RbBaAs (F-43m)

This crystal was modelled from RbBaP (F-43m) by replacing P by As.

How was it computed?
We optimised the atoms and lattice with plane-wave r2SCAN in VASP, keeping the symmetry. We then ran the hybrid HSE06 (VASP) on the result.

Computing times, on virtual CPUs of a shared Intel Xeon server
Method | k-points | One run
r2SCAN (VASP) | 7×7×7 | 68 s on 1 CPU
r2SCAN+rVV10 (VASP) | 7×7×7 | 3.9 min on 1 CPU
MGGAC (VASP) | 7×7×7 | 91 s on 1 CPU
SCAN0 (VASP) | 4×4×4 | 3.2 min on 2 CPUs
HSE06 (VASP) | 3×3×3 | 95 s on 1 CPU
RPA@r2SCAN (VASP) | n/a | 34 min on 8 CPUs
One run is the wall time to compute the 3-atom cell from scratch, at fixed geometry with those k-points, plus any analysis of its bands, orbitals and charges, which differs between methods. Semilocal runs correct the energies, forces and stresses of HSE06 (VASP) for a coarse k-mesh, and a single run's time leaves them out. The RPA's time for a cell covers about twenty starts of its program, on the primitive cell and several k-meshes, which count as one run.

A mobility here is the drift mobility that phonons alone allow, with no impurities, defects or alloy disorder; a Hall mobility can be 0.6 to 2 times that. It is from the Boltzmann equation at the r2SCAN geometry, with bands fitted to a separate HSE06 run and spin–orbit coupling added. The phonons and couplings are PBEsol's, as the program for them takes no meta-GGA. The phonons are adjusted to match the speeds of sound and zone-centre vibrations of r2SCAN (VASP), and PBEsol's permittivity is lowered by a rule tuned to measured ones. In tests with r2SCAN the mobility was 0.7 to 1.2 times the highest measured one for the purest crystals (Si, Ge, GaAs and InP). Across 33 crystals this ratio was typically 1.3, as it was with PBEsol, and between 0.8 and 5 in four cases out of five. A change of under about 10% can be numerical. The HSE06 k-mesh is coarse, which can put its gap about 0.05 eV off.

Where are the atoms?
The crystal is cubic (F-43m). Its primitive cell in POSCAR format:
RbBaAs
1.0
0 3.9776 3.9776
3.9776 0 3.9776
3.9776 3.9776 0
As Rb Ba
1 1 1
Direct
0.75 0.75 0.75
0 0 0
0.5 0.5 0.5

What does the calculation predict?
Property | r2SCAN | HSE06
Band gap (eV) | 1.14 | 1.39
Formation energy (eV/atom) | −0.905 | n/a
Volume per atom (Å³) | 41.95 | n/a
Electron mobility at 300 K (mean over directions), in cm²/(V s) | 143 | n/a

In r2SCAN the gap is indirect; the valence edge is mainly As p; the conduction edge is mainly As s and Rb s. SCAN0 typically makes a semiconductor's gap 0.7 eV too wide. The hybrid SCAN0 in the program VASP disagrees on the band gap, giving 2.13 eV. LDA in the program GPAW disagrees on the band gap, giving 0.72 eV.

What is known of its stability?
At 0 K, r2SCAN finds no imaginary vibration at the zone centre. The RPA's numerical error is about 5 meV per atom in a crystal with a clear gap and 15 in one without, or at times three times that, so it doesn't resolve smaller differences. In RPA@r2SCAN (VASP), at the r2SCAN geometry, this crystal's formation energy from the elements is −0.856 eV/atom.